AlIn5Ga2Te2Se6 (Pm)

AlIn5Ga2Te2Se6 was derived from In3GaTeSe3 (R3m; itself made from InSe by substitution) by replacing 16.7% of the In by Al in an ordered pattern.

rev-vdW-DF2: plane-wave DFT (VASP), gave the structure
HSE06+D3(BJ): hybrid DFT (VASP), at the rev-vdW-DF2 geometry
PET-MAD-S 1.6+D3(BJ): machine-learned potential, relaxed for itself

Computing times, on virtual CPUs of a shared Intel Xeon server
Method | k-points | One run
rev-vdW-DF2 (VASP) | 7×4×2 | 2.7 min on 12 CPUs
r2SCAN+D3(BJ) (VASP) | 7×4×2 | 6.6 min on 4 CPUs
SCAN+rVV10 (VASP) | 7×4×2 | 7.8 min on 4 CPUs
PBE0 (VASP) | 4×2×1 | 4 min on 12 CPUs
HSE06+D3(BJ) (VASP) | 4×2×1 | 4.7 min on 12 CPUs
PET-MAD-S 1.6+D3(BJ) | n/a | under 1 s on 1 CPU
One run is the wall time to compute the 16-atom cell from scratch, at fixed geometry with those k-points, plus any analysis of its bands, orbitals and charges, which differs between methods.

Spin-orbit coupling is left out of the properties listed below, though the crystal holds Te.

The crystal is monoclinic (Pm). Its primitive cell in POSCAR format:
AlIn5Ga2Te2Se6
1.0
2.0108 3.4828 0
-6.0425 3.4887 -0.0025
2.0193 -1.1659 16.7549
Ga Se Al In Te
2 6 1 5 2
Direct
0 0.004 0.0093
0.5 0.5 0.9929
0 0.3065 0.9343
0.5 0.8202 0.9388
0.5 0.9202 0.2204
0 0.3947 0.2282
0 0.918 0.7547
0.5 0.4178 0.7538
0 0.0592 0.1605
0.5 0.5426 0.1494
0.5 0.0577 0.6764
0 0.5596 0.6763
0.5 0.0018 0.5097
0 0.504 0.5098
0 0.8045 0.4152
0.5 0.3046 0.4166

Method | Band gap (eV) | Formation energy (eV/atom) | Volume per atom (Å³) | Bulk modulus (GPa)
rev-vdW-DF2 | 0.09 | −0.447 | 29.38 | n/a
HSE06+D3(BJ) | 0.89 | n/a | n/a | n/a
PET-MAD-S 1.6+D3(BJ) | n/a | −0.599 | 28.76 | 29

The rev-vdW-DF2 gap is so narrow that the bands may be crossed or inverted. PBE0 typically makes a semiconductor's gap 0.5 eV too wide. The hybrid PBE0 in the program VASP disagrees on the band gap, giving 1.52 eV.

At 0 K, PET-MAD-S 1.6+D3(BJ) finds no imaginary vibration in a supercell of 64 atoms.